Zr2MoC (P63/mmc)

Zr2MoC was modelled from Zr2RuC (P63/mmc; itself made from Nb2AlC by substitution) by replacing Ru by Mo.

The DFT code relaxed the cell in PBEsol, with the DFT code's soft PAW datasets, plane waves to 420 eV, Gaussian smearing of 0.1 eV. A copy was also relaxed with the machine-learned potential PET-OMat-S and r2SCAN.

Computing times, on virtual CPUs of a shared Intel Xeon (Granite Rapids) server
Method | k-points | One run
PBEsol | 13×13×3 | 29 s on 1 CPU
r2SCAN | 13×13×3 | 2.6 min on 1 CPU
PET-OMat-S | n/a | under 1 s on 1 CPU
One run is the wall time to compute the 8-atom cell from scratch, at fixed geometry with those k-points, plus any analysis of its bands, orbitals and charges, which differs between methods.

A machine-learned potential finds that this structure, once disturbed, distorts and gains at least 73 meV per atom. The density of states is a broadened average over interpolated bands, and can be 20% or more from the value at the Fermi level itself. The formation energy's elemental references include diamond-cubic C.

The crystal is hexagonal (P63/mmc). Its primitive cell in POSCAR format:
Zr2MoC
1.0
3.1841 0 0
-1.5921 2.7575 0
0 0 14.4886
C Zr Mo
2 4 2
Direct
0 0 0
0 0 0.5
0.3333 0.6667 0.0931
0.6667 0.3333 0.5931
0.6667 0.3333 0.9069
0.3333 0.6667 0.4069
0.3333 0.6667 0.75
0.6667 0.3333 0.25

Method | Formation energy (eV/atom) | Volume per atom (Å³) | Density of states at E_F (states/eV per atom) | Highest phonon at Γ (cm⁻¹)
PBEsol | −0.217 | 15.90 | 0.97 | 541
PET-OMat-S | −0.231 | 16.42 | n/a | 583
r2SCAN | −0.251 | 16.38 | 0.99 | 516

It has no band gap in PBEsol, and the states at the Fermi level are mainly Mo d and Zr d.

At 0 K, PBEsol finds it unstable, with imaginary vibration at the zone centre (down to 68i cm⁻¹).